Relaxed structures: VW2CN2

In VW2CN2 at 2 GPa, every V atom was replaced by Hf or Ta. Each began in the structure of VW2CN2, and the atoms and the lattice relaxed at 2 GPa within its symmetry.

HfW2CN2 (P3m1), at 2 GPa, relaxed in r2SCAN (VASP):
{"group": "P3m1", "cell": {"a": 3.159, "c": 17.911}, "sites": [["C", "1b", "1/3", "2/3", 0.6716], ["C", "1c", "2/3", "1/3", 0.8356], ["Hf", "1b", "1/3", "2/3", 0.1192], ["Hf", "1c", "2/3", "1/3", 0.2901], ["N", "1b", "1/3", "2/3", 0.0045], ["N", "1b", "1/3", "2/3", 0.3423], ["N", "1c", "2/3", "1/3", 0.1744], ["N", "1c", "2/3", "1/3", 0.513], ["W", "1b", "1/3", "2/3", 0.4514], ["W", "1b", "1/3", "2/3", 0.7828], ["W", "1c", "2/3", "1/3", 0.6205], ["W", "1c", "2/3", "1/3", 0.9446]]}

TaW2CN2 (P3m1), at 2 GPa, relaxed in r2SCAN (VASP):
{"group": "P3m1", "cell": {"a": 3.077, "c": 18.201}, "sites": [["C", "1b", "1/3", "2/3", 0.6747], ["C", "1c", "2/3", "1/3", 0.8387], ["N", "1b", "1/3", "2/3", 0.0065], ["N", "1b", "1/3", "2/3", 0.3437], ["N", "1c", "2/3", "1/3", 0.1762], ["N", "1c", "2/3", "1/3", 0.5116], ["Ta", "1b", "1/3", "2/3", 0.1148], ["Ta", "1c", "2/3", "1/3", 0.2844], ["W", "1b", "1/3", "2/3", 0.451], ["W", "1b", "1/3", "2/3", 0.7834], ["W", "1c", "2/3", "1/3", 0.619], ["W", "1c", "2/3", "1/3", 0.946]]}
